Relaxed structures: GaAlSb2

A uniaxial stress strained GaAlSb2 along [010]. Positive strain is tensile. Indices refer to the conventional cell of the ordered crystal (Pm). On the cubic axes of the simpler crystal in which Al and Ga aren't told apart, [010] is of the type <110>. The atoms and the rest of the lattice relaxed, so that the only stress is the imposed one.

GaAlSb2 (Pm), -1.6% uniaxial strain along [010], relaxed in PBEsol (VASP):
{"group": "Pm", "cell": {"a": 7.546, "b": 4.286, "c": 10.651, "beta": 90.21}, "sites": [["Al", "1a", 0.6682, 0, 0.6654], ["Al", "1b", 0.167, 0.5, 0.6666], ["Al", "1b", 0.5004, 0.5, 0.0002], ["Ga", "1a", 0.0008, 0, 0.001], ["Ga", "1a", 0.3334, 0, 0.333], ["Ga", "1b", 0.8345, 0.5, 0.3319], ["Sb", "1a", 0.3313, 0, 0.0848], ["Sb", "1a", 0.6663, 0, 0.415], ["Sb", "1a", 0.9994, 0, 0.7521], ["Sb", "1b", 0.1655, 0.5, 0.4163], ["Sb", "1b", 0.4995, 0.5, 0.7499], ["Sb", "1b", 0.8338, 0.5, 0.0839]]}

GaAlSb2 (Pm), -0.8% uniaxial strain along [010], relaxed in PBEsol (VASP):
{"group": "Pm", "cell": {"a": 7.527, "b": 4.321, "c": 10.636, "beta": 90.03}, "sites": [["Al", "1a", 0.6677, 0, 0.6656], ["Al", "1b", 0.1666, 0.5, 0.6668], ["Al", "1b", 0.4999, 0.5, 0.0004], ["Ga", "1a", 0.0004, 0, 0.0012], ["Ga", "1a", 0.3331, 0, 0.3332], ["Ga", "1b", 0.8341, 0.5, 0.3321], ["Sb", "1a", 0.3318, 0, 0.0845], ["Sb", "1a", 0.6667, 0, 0.4148], ["Sb", "1a", 0.9998, 0, 0.7518], ["Sb", "1b", 0.1659, 0.5, 0.4161], ["Sb", "1b", 0.5, 0.5, 0.7497], ["Sb", "1b", 0.8341, 0.5, 0.0837]]}

GaAlSb2 (Pm), +0.8% uniaxial strain along [010], relaxed in PBEsol (VASP):
{"group": "Pm", "cell": {"a": 7.487, "b": 4.391, "c": 10.605, "beta": 90.33}, "sites": [["Al", "1a", 0.6667, 0, 0.3339], ["Al", "1b", 0.1657, 0.5, 0.3327], ["Al", "1b", 0.4991, 0.5, 0.9992], ["Ga", "1a", 0.3323, 0, 0.6664], ["Ga", "1a", 0.9995, 0, 0.9984], ["Ga", "1b", 0.8333, 0.5, 0.6674], ["Sb", "1a", 0.0006, 0, 0.2488], ["Sb", "1a", 0.3327, 0, 0.916], ["Sb", "1a", 0.6675, 0, 0.5855], ["Sb", "1b", 0.1668, 0.5, 0.5842], ["Sb", "1b", 0.5008, 0.5, 0.2508], ["Sb", "1b", 0.8349, 0.5, 0.9167]]}

GaAlSb2 (Pm), +1.6% uniaxial strain along [010], relaxed in PBEsol (VASP):
{"group": "Pm", "cell": {"a": 7.467, "b": 4.426, "c": 10.59, "beta": 90.52}, "sites": [["Al", "1a", 0.6661, 0, 0.3336], ["Al", "1b", 0.1652, 0.5, 0.3325], ["Al", "1b", 0.4987, 0.5, 0.999], ["Ga", "1a", 0.332, 0, 0.6663], ["Ga", "1a", 0.9992, 0, 0.9983], ["Ga", "1b", 0.8329, 0.5, 0.6672], ["Sb", "1a", 0.001, 0, 0.249], ["Sb", "1a", 0.3333, 0, 0.9163], ["Sb", "1a", 0.6679, 0, 0.5856], ["Sb", "1b", 0.1672, 0.5, 0.5844], ["Sb", "1b", 0.5012, 0.5, 0.251], ["Sb", "1b", 0.8354, 0.5, 0.9169]]}

GaAlSb2 (Pm), +1.6% uniaxial strain along [010], other dimensions held, relaxed in PBEsol (VASP):
{"group": "Pm", "cell": {"a": 7.506, "b": 4.426, "c": 10.618, "beta": 90.18}, "sites": [["Al", "1a", 0.6662, 0, 0.3336], ["Al", "1b", 0.1653, 0.5, 0.3325], ["Al", "1b", 0.4987, 0.5, 0.999], ["Ga", "1a", 0.3321, 0, 0.6663], ["Ga", "1a", 0.9992, 0, 0.9984], ["Ga", "1b", 0.8331, 0.5, 0.6672], ["Sb", "1a", 0.0009, 0, 0.2491], ["Sb", "1a", 0.333, 0, 0.9162], ["Sb", "1a", 0.6679, 0, 0.5856], ["Sb", "1b", 0.1672, 0.5, 0.5843], ["Sb", "1b", 0.5012, 0.5, 0.2509], ["Sb", "1b", 0.8352, 0.5, 0.9169]]}
